Relaxed structures from a DFT study of Ba on Ga's site in Ga2O3 (C2/m)

They can include metastable forms and reference structures, such as a clean host or a free molecule. Learned potentials proposed many of the starting structures, and made any amorphous part.

A periodic cell (BaGa31O48, charge -1), relaxed in r2SCAN:
80
Lattice="7.5168 1.5199 -5.6385 -6.1282 7.5993 -0.0024 4.7396 7.5993 5.6432" pbc="T T T"
O 3.41 6.102 -5.289
Ga 5.241 3.114 -4.632
O 7.045 3.47 -4.624
Ga 5.298 6.097 -4.622
Ga 2.113 5.966 -3.957
Ba 1.958 9.114 -3.824
O 5.077 1.524 -3.477
O 4.912 7.622 -3.465
O 4.848 4.604 -3.425
O 2.641 3.024 -2.208
O 2.599 6.105 -2.177
O 8.679 7.616 -2.208
O 2.544 12.109 -2.245
O 3.021 9.123 -1.764
Ga 5.44 4.541 -1.684
Ga -0.63 6.071 -1.694
Ga 5.337 7.604 -1.67
Ga -0.689 9.116 -1.675
Ga 5.332 10.617 -1.646
Ga 5.419 13.703 -1.601
O 0.393 7.622 -1.476
O 0.381 10.615 -1.496
O 0.345 4.543 -1.353
O 6.401 6.087 -1.409
O 6.376 9.11 -1.398
O 6.37 12.144 -1.354
Ga 2.262 1.497 -1.1
Ga 8.302 6.052 -1.107
Ga 2.254 4.55 -1.048
Ga 8.295 9.115 -1.041
Ga 2.288 7.598 -0.905
Ga 2.267 10.641 -0.918
O 4.126 4.543 -0.35
O -1.957 6.046 -0.397
O 10.2 9.12 -0.36
O -1.96 9.18 -0.37
O 3.986 13.609 -0.42
O 4.164 7.502 -0.215
O 4.147 10.721 -0.205
O -3.896 7.611 0.104
O 2.064 3.059 0.348
O 8.137 7.596 0.316
O 2.006 12.146 0.344
O 2.047 6.07 0.379
O 8.13 10.618 0.365
O 2.021 9.118 0.49
Ga -2.193 7.599 0.987
Ga 3.841 15.124 1.02
Ga 3.939 6.061 1.11
Ga 3.906 9.126 1.144
Ga -2.21 10.645 1.053
Ga 3.94 12.16 1.1
O 5.626 14.749 1.159
O -0.3 7.632 1.317
O -0.304 10.654 1.346
O -0.323 4.671 1.401
O 5.834 6.049 1.38
O 5.812 9.086 1.357
O 5.832 12.062 1.481
Ga 0.688 3.16 1.621
Ga 6.803 7.571 1.611
Ga 0.702 6.144 1.669
Ga 0.653 9.142 1.721
Ga 6.822 10.566 1.691
Ga 0.706 12.152 1.662
O 3.566 4.552 2.24
O -2.564 9.113 2.185
O 3.436 13.622 2.237
O 3.522 7.583 2.253
O 3.531 10.646 2.286
O 1.282 15.216 3.309
O 1.114 12.164 3.428
O 1.11 9.124 3.475
Ga 4.037 7.608 4.009
O 5.092 9.11 4.146
Ga 4.04 10.627 4.063
O -1.064 13.703 4.218
Ga 0.878 13.721 4.525
Ga 0.751 10.671 4.592
O 2.589 10.721 5.217

A periodic cell (BaGa31O48, charge +1), relaxed in r2SCAN:
80
Lattice="7.5168 1.5199 -5.6385 -6.1282 7.5993 -0.0024 4.7396 7.5993 5.6432" pbc="T T T"
O 3.426 6.095 -5.293
Ga 5.248 3.062 -4.633
Ga 5.292 6.09 -4.609
O 7.113 3.269 -4.538
Ga 2.106 6.023 -3.982
Ba 2.246 9.152 -3.676
O 5.032 1.526 -3.463
O 4.89 7.638 -3.459
O 4.929 4.569 -3.435
O 2.623 3.039 -2.229
O 2.571 6.125 -2.19
O 8.695 7.6 -2.201
O 2.532 12.094 -2.222
Ga 5.442 4.535 -1.67
Ga -0.629 6.087 -1.676
Ga 5.377 7.585 -1.666
Ga -0.699 9.115 -1.68
O 2.969 9.112 -1.686
Ga 5.384 10.627 -1.651
Ga 5.417 13.681 -1.629
O 0.374 10.605 -1.455
O 0.337 4.555 -1.359
O 6.414 6.074 -1.399
O 0.391 7.634 -1.446
O 6.39 9.103 -1.401
O 6.402 12.145 -1.379
Ga 2.237 1.514 -1.139
Ga 2.247 4.541 -1.064
Ga 8.319 6.07 -1.086
Ga 8.304 9.11 -1.047
Ga 2.217 7.515 -0.822
Ga 2.202 10.715 -0.828
O 4.111 4.539 -0.357
O -1.977 6.079 -0.386
O -1.992 9.137 -0.37
O 10.193 9.122 -0.367
O 4.032 13.627 -0.389
O 4.132 7.53 -0.254
O 4.123 10.695 -0.256
O -3.978 7.604 0.089
O 2.048 3.032 0.342
O 8.146 7.595 0.319
O 2.042 6.033 0.399
O 8.138 10.632 0.352
O 2.012 12.187 0.391
O 2.029 9.125 0.483
Ga -2.143 7.594 0.967
Ga 3.863 15.188 1.001
Ga 3.941 6.05 1.114
Ga -2.228 10.629 1.051
Ga 3.944 12.175 1.088
Ga 3.923 9.12 1.154
O 5.723 14.985 1.162
O -0.273 7.609 1.327
O -0.316 10.636 1.344
O -0.329 4.618 1.393
O 5.827 6.061 1.384
O 5.821 9.108 1.363
O 5.837 12.126 1.419
Ga 0.694 3.126 1.628
Ga 6.811 7.586 1.611
Ga 0.697 6.099 1.691
Ga 0.662 9.135 1.73
Ga 6.82 10.61 1.661
Ga 0.668 12.148 1.684
O 3.551 4.531 2.227
O 3.537 7.578 2.246
O -2.604 9.073 2.187
O 3.569 13.686 2.214
O 3.552 10.665 2.252
O 1.277 15.203 3.325
O 1.174 12.144 3.43
O 1.145 9.121 3.473
Ga 4.042 7.598 4.013
Ga 4.039 10.644 4.023
O 5.069 9.12 4.169
O -1.067 13.676 4.203
Ga 0.858 13.691 4.501
Ga 0.785 10.649 4.605
O 2.654 10.687 5.264

A periodic cell (BaGa31O48, charge +1, atomic moments summing to 1.7 μB), relaxed in r2SCAN:
80
Lattice="7.5168 1.5199 -5.6385 -6.1282 7.5993 -0.0024 4.7396 7.5993 5.6432" pbc="T T T"
O 3.436 6.097 -5.304
Ga 5.223 3.105 -4.632
O 7.052 3.423 -4.558
Ga 5.305 6.096 -4.614
Ga 2.163 5.96 -3.982
Ba 2.089 9.227 -3.712
O 5.116 1.515 -3.483
O 4.893 7.631 -3.465
O 4.864 4.598 -3.426
O 2.63 3.009 -2.225
O 2.563 6.111 -2.2
O 8.683 7.618 -2.202
O 2.534 12.102 -2.231
Ga 5.436 4.536 -1.681
Ga -0.604 6.077 -1.675
Ga 5.363 7.588 -1.68
Ga -0.692 9.117 -1.675
O 3.007 9.103 -1.709
Ga 5.37 10.621 -1.661
Ga 5.371 13.65 -1.635
O 0.412 7.635 -1.504
O 0.38 10.612 -1.47
O 0.348 4.538 -1.365
O 6.4 6.076 -1.384
O 6.376 9.103 -1.397
O 6.384 12.144 -1.369
Ga 2.251 1.48 -1.127
Ga 2.248 4.518 -1.067
Ga 8.297 6.07 -1.105
Ga 8.281 9.127 -1.051
Ga 2.236 7.525 -0.854
Ga 2.21 10.705 -0.848
O 4.107 4.543 -0.363
O -1.941 6.055 -0.396
O 10.179 9.126 -0.363
O -1.975 9.161 -0.378
O 3.988 13.615 -0.407
O 4.136 7.515 -0.252
O 4.12 10.693 -0.256
O -3.922 7.593 0.101
O 2.052 3.041 0.346
O 8.118 7.598 0.312
O 2.032 6.047 0.384
O 8.124 10.622 0.361
O 2.009 12.174 0.392
O 2.029 9.116 0.476
Ga -2.171 7.596 0.974
Ga -2.223 10.627 1.042
O 5.713 14.854 1.029
Ga 3.818 15.18 0.97
Ga 3.927 6.043 1.084
Ga 3.948 12.157 1.087
Ga 3.907 9.115 1.153
O -0.289 7.633 1.308
O -0.319 10.646 1.347
O -0.33 4.668 1.405
O 5.798 6.051 1.426
O 5.799 9.092 1.361
O 5.84 12.097 1.427
Ga 0.7 3.187 1.624
Ga 6.783 7.574 1.6
Ga 0.696 6.142 1.683
Ga 0.656 9.145 1.718
Ga 6.809 10.578 1.677
Ga 0.669 12.15 1.676
O 3.547 4.541 2.224
O 3.534 7.56 2.248
O -2.606 9.09 2.184
O 3.598 13.693 2.204
O 3.545 10.656 2.265
O 1.265 15.187 3.302
O 1.132 12.175 3.429
O 1.126 9.131 3.468
Ga 4.004 7.619 4.008
Ga 4.042 10.63 4.042
O 5.07 9.1 4.181
O -1.128 13.668 4.39
Ga 0.913 13.71 4.529
Ga 0.769 10.669 4.59
O 2.618 10.707 5.232

A periodic cell (BaGa31O48, charge +3, atomic moments summing to 1.8 μB), relaxed in r2SCAN:
80
Lattice="7.5168 1.5199 -5.6385 -6.1282 7.5993 -0.0024 4.7396 7.5993 5.6432" pbc="T T T"
O 3.469 6.106 -5.289
Ga 5.426 6.126 -4.751
Ga 5.237 3.035 -4.654
O 7.123 3.056 -4.363
Ba 1.586 8.07 -4.322
Ga 8.25 4.463 -3.96
Ga 2.925 5.289 -3.722
O 5.044 1.481 -3.467
O 5.042 7.568 -3.486
O 4.716 4.601 -3.437
O 2.628 9.814 -2.568
O 3.096 8.603 -2.345
O 2.543 2.994 -2.244
O 8.642 7.639 -2.198
O 2.562 12.241 -2.185
O 2.536 6.02 -2.129
Ga -0.573 6.105 -1.682
Ga 5.391 7.612 -1.666
Ga -0.682 9.146 -1.657
Ga 5.403 10.69 -1.679
Ga 5.358 4.577 -1.646
O 0.45 7.666 -1.574
O 0.323 10.69 -1.499
O 0.286 4.526 -1.367
O 6.36 6.074 -1.382
O 6.358 9.15 -1.388
O 6.408 12.201 -1.383
Ga 2.204 1.461 -1.053
Ga 8.263 6.125 -1.097
Ga 8.249 9.175 -1.115
Ga 2.15 4.449 -0.975
Ga 2.157 10.857 -0.886
Ga 2.197 7.452 -0.836
O -1.933 6.076 -0.435
O -1.991 9.142 -0.391
O 4.073 10.702 -0.354
O 4.044 4.518 -0.343
O 4.076 7.537 -0.301
O 10.147 9.061 -0.343
O 4.08 13.777 -0.307
O -3.984 7.562 0.186
O 2.001 9.154 0.243
O 2.029 2.967 0.345
O 7.911 7.61 0.289
O 1.977 6.003 0.4
O 8.11 10.619 0.362
O 2.045 12.275 0.406
Ga -2.225 7.611 0.994
Ga 3.827 9.139 1.037
Ga -2.201 10.625 1.035
Ga 4.047 12.213 1.044
Ga 3.441 15.191 1.034
Ga 3.858 6.023 1.089
O -0.282 7.581 1.257
O -0.274 10.636 1.298
O -0.286 4.475 1.398
O 5.724 5.99 1.426
O 5.68 9.055 1.352
O 5.993 12.165 1.407
Ga 6.613 7.535 1.638
Ga 0.664 9.101 1.629
Ga 6.714 10.481 1.642
Ga 0.623 6.04 1.693
Ga 0.686 12.142 1.68
O 3.501 4.519 2.222
O 3.439 7.6 2.183
O -2.533 9.117 2.178
O 3.562 10.694 2.173
O 3.714 13.748 2.182
O 1.23 15.226 3.289
O 1.155 9.155 3.401
O 1.193 12.189 3.432
Ga 3.939 7.606 3.932
Ga 4.007 10.629 3.952
Ga -2.121 12.19 3.974
O 4.982 9.093 4.279
O -1.12 13.72 4.326
Ga 0.92 13.757 4.483
Ga 0.786 10.678 4.553
O 2.673 10.619 5.274

A periodic cell (BaGa31O48, atomic moments summing to 0.9 μB), relaxed in r2SCAN:
80
Lattice="7.5168 1.5199 -5.6385 -6.1282 7.5993 -0.0024 4.7396 7.5993 5.6432" pbc="T T T"
O 3.424 6.095 -5.288
Ga 5.245 3.092 -4.63
O 7.077 3.38 -4.579
Ga 5.297 6.094 -4.612
Ga 2.107 5.996 -3.975
Ba 2.069 9.141 -3.719
O 5.084 1.526 -3.469
O 4.902 7.629 -3.455
O 4.883 4.59 -3.425
O 2.635 3.02 -2.214
O 2.575 6.112 -2.184
O 8.689 7.609 -2.204
O 2.536 12.098 -2.228
Ga 5.443 4.537 -1.677
Ga -0.625 6.074 -1.682
Ga 5.372 7.59 -1.667
Ga -0.696 9.114 -1.67
O 3.016 9.116 -1.7
Ga 5.378 10.627 -1.648
Ga 5.423 13.697 -1.613
O 0.4 7.629 -1.464
O 0.383 10.608 -1.469
O 0.347 4.544 -1.355
O 6.415 6.076 -1.402
O 6.391 9.105 -1.396
O 6.393 12.15 -1.364
Ga 2.254 1.485 -1.113
Ga 2.255 4.533 -1.056
Ga 8.316 6.065 -1.094
Ga 8.309 9.114 -1.042
Ga 2.225 10.699 -0.854
Ga 2.245 7.533 -0.849
O 4.12 4.545 -0.355
O -1.954 6.055 -0.386
O 10.199 9.12 -0.366
O -1.97 9.167 -0.365
O 4.009 13.608 -0.406
O 4.145 7.521 -0.243
O 4.133 10.697 -0.24
O -3.928 7.603 0.11
O 2.06 3.045 0.349
O 8.15 7.595 0.319
O 2.045 6.046 0.396
O 8.136 10.622 0.364
O 2.012 12.171 0.382
O 2.028 9.12 0.481
Ga -2.18 7.595 0.975
Ga 3.862 15.153 1.014
Ga 3.942 6.053 1.116
Ga -2.216 10.635 1.054
Ga 3.944 12.165 1.097
O 5.687 14.871 1.121
Ga 3.918 9.12 1.157
O -0.289 7.623 1.322
O -0.306 10.648 1.348
O -0.324 4.644 1.401
O 5.832 6.058 1.367
O 5.819 9.095 1.358
O 5.836 12.091 1.444
Ga 0.698 3.147 1.626
Ga 6.812 7.578 1.611
Ga 0.695 6.125 1.682
Ga 0.657 9.139 1.725
Ga 6.822 10.586 1.683
Ga 0.683 12.155 1.684
O 3.561 4.539 2.235
O 3.531 7.579 2.249
O -2.583 9.094 2.193
O 3.517 13.654 2.226
O 3.548 10.653 2.27
O 1.29 15.206 3.311
O 1.154 12.161 3.434
O 1.129 9.126 3.473
Ga 4.045 7.6 4.013
Ga 4.043 10.633 4.048
O 5.084 9.113 4.158
O -1.054 13.689 4.183
Ga 0.875 13.716 4.526
Ga 0.773 10.667 4.601
O 2.623 10.704 5.241

A periodic cell (BaGa31O48, charge +2, atomic moments summing to 0.9 μB), relaxed in r2SCAN:
80
Lattice="7.5168 1.5199 -5.6385 -6.1282 7.5993 -0.0024 4.7396 7.5993 5.6432" pbc="T T T"
O 3.47 6.121 -5.307
Ga 5.442 6.128 -4.768
Ga 5.267 3.036 -4.653
O 7.067 3.037 -4.274
Ba 1.574 8.168 -4.301
Ga 8.2 4.403 -3.964
Ga 2.915 5.343 -3.73
O 4.986 1.469 -3.468
O 5.083 7.553 -3.515
O 4.691 4.616 -3.436
O 2.656 9.832 -2.509
O 3.053 8.569 -2.287
O 2.555 3.001 -2.235
O 8.635 7.636 -2.203
O 2.556 12.241 -2.195
O 2.538 6.027 -2.112
Ga -0.564 6.109 -1.693
Ga 5.37 7.606 -1.691
Ga -0.7 9.154 -1.673
Ga 5.403 10.685 -1.676
Ga 5.34 4.575 -1.65
O 0.434 7.675 -1.572
O 0.294 4.527 -1.381
O 6.348 6.071 -1.396
O 6.355 9.138 -1.4
O 0.273 10.696 -1.432
O 6.408 12.197 -1.373
Ga 2.206 1.469 -1.06
Ga 8.254 6.114 -1.11
Ga 8.248 9.169 -1.114
Ga 2.148 4.456 -0.961
Ga 2.131 10.838 -0.908
Ga 2.199 7.486 -0.841
O -1.93 6.073 -0.459
O 10.148 9.044 -0.353
O -1.997 9.142 -0.387
O 4.036 4.522 -0.33
O 4.098 7.533 -0.287
O 4.08 10.708 -0.348
O 4.081 13.765 -0.315
O -3.969 7.565 0.176
O 7.916 7.59 0.282
O 2.007 9.16 0.273
O 2.018 2.962 0.356
O 1.976 6.02 0.4
O 8.128 10.611 0.357
O 2.042 12.261 0.397
Ga -2.216 7.607 1.002
Ga 3.839 9.142 1.04
Ga -2.209 10.625 1.039
Ga 4.057 12.203 1.032
Ga 3.46 15.18 1.024
Ga 3.859 6.029 1.083
O -0.273 7.578 1.253
O 5.702 9.071 1.33
O -0.286 10.636 1.332
O -0.273 4.462 1.372
O 5.728 5.99 1.419
O 6.003 12.168 1.412
Ga 6.613 7.54 1.632
Ga 0.662 9.103 1.631
Ga 6.742 10.494 1.649
Ga 0.618 6.027 1.686
Ga 0.687 12.141 1.667
O 3.509 4.529 2.229
O 3.451 7.601 2.183
O -2.498 9.114 2.177
O 3.572 10.696 2.177
O 3.719 13.732 2.176
O 1.227 15.22 3.282
O 1.152 9.15 3.405
O 1.188 12.187 3.419
Ga 3.947 7.605 3.933
Ga 4.028 10.618 3.957
Ga -2.113 12.192 3.982
O 5.006 9.082 4.222
O -1.117 13.723 4.338
Ga 0.925 13.751 4.477
Ga 0.79 10.683 4.553
O 2.67 10.629 5.255

A periodic cell (BaGa31O48, charge -1), relaxed in r2SCAN:
80
Lattice="7.5168 1.5199 -5.6385 -6.1282 7.5993 -0.0024 4.7396 7.5993 5.6432" pbc="T T T"
O 3.404 6.037 -5.297
Ga 5.306 2.982 -4.623
Ga 5.323 5.975 -4.59
O 7.21 3.059 -4.277
O 1.067 7.564 -4.272
Ga 8.233 4.56 -3.969
Ga 2.101 6.067 -3.987
Ga 2.021 9.109 -4.03
O 4.956 1.482 -3.461
O 4.947 4.43 -3.447
O 4.713 7.074 -3.183
O 2.589 9.1 -2.268
O 2.516 3.051 -2.243
O 2.413 6.077 -2.197
O 2.476 12.178 -2.181
O 8.761 7.557 -2.124
Ga 5.465 4.539 -1.697
Ga -0.712 6.051 -1.676
Ga -0.737 9.149 -1.683
Ga 5.425 7.501 -1.584
Ga 5.438 10.736 -1.593
O 6.384 9.116 -1.549
O 0.282 4.537 -1.381
O 0.332 10.619 -1.393
O 6.46 6.033 -1.265
O 0.224 7.611 -1.345
O 6.464 12.212 -1.309
Ga 2.183 1.53 -1.062
Ga 2.196 4.55 -1.072
Ga 2.16 7.605 -1.055
Ga 8.331 9.121 -1.076
Ga 2.236 10.634 -1.088
Ga 8.342 6.057 -0.993
O -2.077 5.814 -0.464
O -2.091 9.383 -0.471
O 4.13 4.605 -0.391
O 10.239 9.101 -0.359
O 4.104 13.647 -0.355
O 4.083 7.631 -0.331
O 4.113 10.658 -0.319
O -4.338 7.595 0.175
O 1.991 3.086 0.321
O 2.108 6.035 0.291
O 8.163 7.611 0.348
O 2.109 9.188 0.275
O 8.138 10.594 0.33
O 2.041 12.15 0.376
Ga 3.957 6.138 1
Ga 3.95 9.136 1.037
Ga -2.221 10.746 1.01
Ga 3.925 15.173 1.025
Ga 3.912 12.154 1.064
O 5.854 9.108 1.306
O -0.263 4.598 1.429
O 5.843 6.112 1.387
Ba -2.093 7.595 1.359
O 0.246 7.604 1.422
O -0.283 10.608 1.388
O 5.813 12.151 1.376
Ga 6.819 10.643 1.642
Ga 0.675 12.164 1.642
Ga 0.937 5.997 1.716
Ga 6.867 7.61 1.68
Ga 0.92 9.216 1.699
O 3.541 4.685 2.164
O 3.536 7.634 2.193
O 3.523 10.63 2.208
O 3.549 13.674 2.193
O -2.802 9.643 2.441
O 1.143 12.143 3.402
O 1.235 15.204 3.426
O 1.241 9.166 3.496
Ga -2.115 12.146 3.927
Ga 4.051 7.589 3.964
Ga 4.014 10.64 3.979
O 5.023 9.13 4.176
O -1.107 13.654 4.202
Ga 0.83 10.668 4.615
Ga 0.806 13.666 4.577
O 2.712 10.588 5.31

A periodic cell (BaGa31O48, charge +1, atomic moments summing to 1.8 μB), relaxed in r2SCAN:
80
Lattice="7.5168 1.5199 -5.6385 -6.1282 7.5993 -0.0024 4.7396 7.5993 5.6432" pbc="T T T"
Ga 5.399 5.869 -4.744
Ga 5.268 2.948 -4.608
O 7.169 3.059 -4.322
O 1.055 7.535 -4.313
Ga 8.195 4.555 -3.998
Ga 2.078 6.046 -3.99
Ga 1.945 9.101 -4.027
O 4.088 6.808 -3.588
O 4.892 1.447 -3.454
O 4.966 4.454 -3.489
O 2.584 9.104 -2.289
O 2.547 3.016 -2.227
O 2.426 6.052 -2.18
O 8.774 7.588 -2.201
O 2.54 12.139 -2.239
Ga 5.437 4.611 -1.714
Ga -0.75 6.086 -1.66
Ga -0.782 9.144 -1.641
O 6.457 6.145 -1.479
Ga 5.505 10.767 -1.467
O 0.286 4.576 -1.368
O 0.251 7.62 -1.437
O 6.459 9.156 -1.448
O 0.287 10.652 -1.441
O 6.506 12.267 -1.299
Ga 8.377 6.042 -1.114
Ga 2.168 7.623 -1.07
Ga 8.409 9.163 -1.145
Ga 2.196 10.628 -1.104
Ga 2.199 4.526 -1.041
Ga 2.23 1.531 -0.942
Ga 5.93 7.621 -0.513
O 4.12 4.631 -0.389
O -2.068 5.846 -0.373
O 10.236 9.081 -0.366
O 4.102 13.675 -0.383
O 4.097 7.643 -0.303
O -2.055 9.276 -0.31
O 4.098 10.642 -0.306
O -4.329 7.599 0.248
O 8.06 13.604 0.232
O 2.068 6.075 0.302
O 8.049 7.61 0.282
O 2.061 9.172 0.261
O 8.164 10.609 0.299
O 2.04 12.179 0.301
O 2.013 3.089 0.357
Ga 3.886 6.146 1.042
Ga -2.159 10.726 1.015
Ga 3.903 12.155 1.049
Ga 3.927 15.155 1.011
Ga 3.871 9.139 1.073
O 5.908 6.262 1.238
O -0.011 7.623 1.311
O 5.901 9.015 1.252
O -0.303 4.597 1.424
O -0.256 10.712 1.359
O 5.818 12.114 1.381
Ga 0.766 9.202 1.593
Ga 6.856 10.613 1.64
Ga 0.708 12.251 1.598
Ga 0.816 6.073 1.661
Ba -2.326 7.361 1.776
Ga 7.048 7.646 1.875
O 3.605 4.663 2.165
O 3.517 7.643 2.221
O 3.543 10.643 2.2
O 3.501 13.674 2.182
O -2.641 9.596 2.482
O 1.227 9.157 3.374
O 1.174 12.219 3.365
O 1.38 15.216 3.566
Ga 4.094 10.643 3.943
Ga -2.075 12.197 3.934
Ga 4.075 7.619 3.976
O -1.052 13.702 4.143
O 5.09 9.13 4.159
Ga 0.879 10.655 4.467
Ga 0.825 13.69 4.634
O 2.717 10.555 5.213

A periodic cell (BaGa31O48, charge +3), relaxed in r2SCAN:
80
Lattice="7.5168 1.5199 -5.6385 -6.1282 7.5993 -0.0024 4.7396 7.5993 5.6432" pbc="T T T"
O 3.412 6.053 -5.341
Ga 5.198 2.921 -4.662
Ga 5.309 5.798 -4.662
O 7.074 3 -4.246
O 0.971 7.484 -4.243
Ga 2.049 6.004 -4.089
Ga 1.868 9.038 -4.02
O 4.778 4.45 -3.485
O 4.772 1.437 -3.447
Ba 5.007 9.548 -3.446
O 4.162 11.875 -2.497
O 2.532 6.097 -2.309
O 8.838 7.445 -2.29
O 2.568 9.097 -2.289
O 2.716 12.003 -2.303
O 2.612 3.039 -2.028
Ga 5.448 4.544 -1.789
Ga -0.632 6.102 -1.785
Ga -0.798 9.112 -1.65
O 6.534 6.026 -1.617
O 0.3 10.616 -1.492
O 6.491 12.02 -1.494
O 0.304 4.573 -1.395
O 0.269 7.629 -1.376
O 6.503 9.02 -1.323
Ga 8.456 9.043 -1.295
Ga 2.202 4.637 -1.068
Ga 8.406 6.02 -1.075
Ga 2.186 7.588 -1.115
Ga 2.166 10.519 -0.999
Ga 2.207 1.478 -0.875
O -2.173 6.027 -0.719
Ga 5.891 7.406 -0.621
O 4.137 4.717 -0.503
O 10.191 9.074 -0.363
Ga 5.96 10.621 -0.442
O 4.081 13.585 -0.358
O 4.093 7.64 -0.317
O -2.042 9.249 -0.28
O 4.109 10.561 -0.223
O 1.971 12.109 0.246
O 2.022 6.072 0.295
O -4.322 7.556 0.342
O 8.111 7.555 0.255
O 2.05 9.086 0.296
O 8.039 10.633 0.31
O 2.091 3.052 0.421
O -1.956 6.09 0.707
Ga -2.08 10.884 0.744
Ga 3.875 15.126 0.966
Ga 3.843 6.229 1.05
O 5.934 6.339 1.105
Ga 3.867 9.155 1.143
Ga 3.815 12.117 1.065
O 5.93 9.215 1.315
O -0.269 10.626 1.3
O 5.858 12.002 1.267
O -0.301 4.42 1.407
Ga 0.662 2.922 1.53
Ga 0.644 5.999 1.595
O -0.113 7.612 1.588
Ga 0.586 12.254 1.558
Ga 0.784 9.147 1.652
Ga 7.044 7.737 1.788
Ga 7.044 10.657 1.892
O 3.941 4.683 2.031
O 3.469 13.646 2.152
O 3.567 7.664 2.261
O 3.469 10.66 2.261
O 1.045 12.241 3.316
O 1.3 9.142 3.42
O 1.109 15.235 3.533
Ga -2.193 11.935 3.846
Ga 4.097 7.566 4.021
Ga 4.058 10.635 3.982
O 5.038 9.131 4.301
O -1.233 13.544 4.258
Ga 0.846 10.704 4.43
Ga 0.63 13.677 4.615
O 2.671 10.582 5.239

A periodic cell (BaGa31O48, atomic moments summing to 0.9 μB), relaxed in r2SCAN:
80
Lattice="7.5168 1.5199 -5.6385 -6.1282 7.5993 -0.0024 4.7396 7.5993 5.6432" pbc="T T T"
O 3.42 6.054 -5.293
Ga 5.289 2.985 -4.623
Ga 5.333 5.959 -4.63
O 7.185 3.076 -4.282
O 1.044 7.544 -4.289
Ga 8.225 4.568 -3.987
Ga 2.085 6.055 -4.006
Ga 1.949 9.106 -4.03
O 4.945 1.489 -3.453
O 4.933 4.452 -3.457
O 4.75 7.041 -3.139
O 2.613 9.107 -2.293
O 2.554 3.044 -2.223
O 2.502 6.078 -2.225
O 8.73 7.567 -2.167
O 2.539 12.154 -2.211
Ga 5.46 4.513 -1.708
Ga -0.721 6.068 -1.66
Ga -0.736 9.12 -1.667
Ga 5.482 7.479 -1.488
O 6.393 9.109 -1.533
Ga 5.497 10.746 -1.491
O 0.294 4.557 -1.38
O 0.276 7.603 -1.426
O 0.33 10.601 -1.403
O 6.487 5.99 -1.293
O 6.479 12.247 -1.29
Ga 2.208 4.561 -1.074
Ga 2.187 7.605 -1.074
Ga 8.354 9.114 -1.077
Ga 2.236 10.627 -1.086
Ga 2.19 1.525 -1.047
Ga 8.37 6.048 -1.022
O 4.13 4.607 -0.4
O -2.066 5.889 -0.403
O 10.237 9.102 -0.356
O -2.07 9.312 -0.407
O 4.102 13.652 -0.357
O 4.09 7.625 -0.321
O 4.11 10.65 -0.313
O -4.396 7.599 0.175
O 2.016 3.076 0.331
O 2.097 6.051 0.291
O 8.158 7.603 0.333
O 2.099 9.163 0.273
O 8.139 10.602 0.32
O 2.049 12.143 0.355
Ga 3.944 6.136 1.026
Ga -2.18 10.766 0.979
Ga 3.901 15.166 1.044
Ga 3.937 9.136 1.056
Ga 3.906 12.155 1.072
O 0.089 7.608 1.314
O 5.858 9.11 1.302
O -0.283 4.589 1.416
O 5.847 6.114 1.369
O -0.277 10.639 1.388
O 5.813 12.133 1.388
Ba -2.303 7.595 1.506
Ga 0.704 12.18 1.646
Ga 0.865 6.039 1.674
Ga 6.871 7.61 1.688
Ga 0.856 9.183 1.656
Ga 6.84 10.634 1.661
O 3.546 4.661 2.169
O 3.53 7.632 2.202
O 3.519 10.633 2.207
O 3.525 13.665 2.205
O -2.73 9.676 2.485
O 1.179 12.165 3.41
O 1.245 15.207 3.434
O 1.195 9.144 3.456
Ga -2.112 12.173 3.936
Ga 4.054 7.605 3.971
Ga 4.036 10.651 3.965
O 5.038 9.14 4.163
O -1.097 13.671 4.183
Ga 0.852 10.666 4.584
Ga 0.804 13.675 4.585
O 2.714 10.588 5.278

A periodic cell (BaGa31O48, charge +2, atomic moments summing to 0.9 μB), relaxed in r2SCAN:
80
Lattice="7.5168 1.5199 -5.6385 -6.1282 7.5993 -0.0024 4.7396 7.5993 5.6432" pbc="T T T"
O 3.601 6.245 -5.161
Ga 5.468 5.68 -4.686
Ga 5.188 2.908 -4.532
O 7.086 3.051 -4.269
O 1.011 7.492 -4.264
Ga 2.121 6.029 -4.017
Ga 1.858 9.092 -4.015
Ga 8.27 4.448 -3.939
O 4.839 1.387 -3.431
O 4.87 4.491 -3.405
Ba 4.873 8.413 -3.354
O 2.529 9.105 -2.271
O 2.516 3.028 -2.213
O 2.599 6.131 -2.241
O 8.753 7.573 -2.211
O 2.567 12.089 -2.183
Ga -0.453 6.144 -1.981
Ga 5.422 4.619 -1.634
Ga -0.802 9.148 -1.628
O 6.401 6.187 -1.464
Ga 5.487 10.776 -1.504
O 0.326 4.607 -1.405
O 0.301 7.669 -1.394
O 0.26 10.656 -1.438
O 6.44 9.156 -1.344
Ga 8.369 9.157 -1.181
O 6.475 12.288 -1.217
Ga 2.259 4.564 -1.072
Ga 8.327 6.027 -1.145
Ga 2.186 7.612 -1.043
Ga 2.149 10.608 -1.048
Ga 2.214 1.543 -0.878
O -2.068 6.264 -0.893
Ga 5.94 7.618 -0.377
O 4.047 13.657 -0.413
O 4.095 4.64 -0.349
O 4.089 7.652 -0.287
O 10.176 9.102 -0.347
O -2.069 9.269 -0.337
O 4.082 10.614 -0.302
O -1.421 5.875 0.218
O 2.013 6.091 0.305
O 8.024 7.611 0.287
O 1.994 9.129 0.311
O 8.151 10.681 0.338
O 1.988 12.158 0.315
O 2.009 3.074 0.373
O -4.29 7.581 0.382
Ga 3.899 15.149 0.913
Ga 3.877 12.134 0.973
Ga 3.852 6.105 1.067
Ga 3.827 9.131 1.097
Ga -2.189 10.59 1.08
O 5.893 6.259 1.286
O 5.88 9.013 1.307
O -0.285 10.694 1.381
O 5.801 12.147 1.401
O -0.261 7.558 1.546
O -0.274 4.454 1.577
Ga 0.732 6.041 1.647
Ga 0.635 9.123 1.604
Ga 0.68 12.234 1.637
Ga 6.81 10.618 1.656
Ga 7.072 7.652 1.896
O 3.445 13.672 2.071
O 3.583 4.599 2.167
O 3.493 7.623 2.232
O 3.536 10.661 2.199
O -2.617 9.356 2.433
O 1.18 9.163 3.376
O 1.067 12.257 3.447
O 1.157 15.237 3.616
Ga 4.121 10.666 3.919
Ga -2.134 12.175 3.927
Ga 4.015 7.658 3.983
O 5.044 9.142 4.261
O -1.196 13.704 4.264
Ga 0.845 10.658 4.489
Ga 0.629 13.729 4.697
O 2.708 10.594 5.163
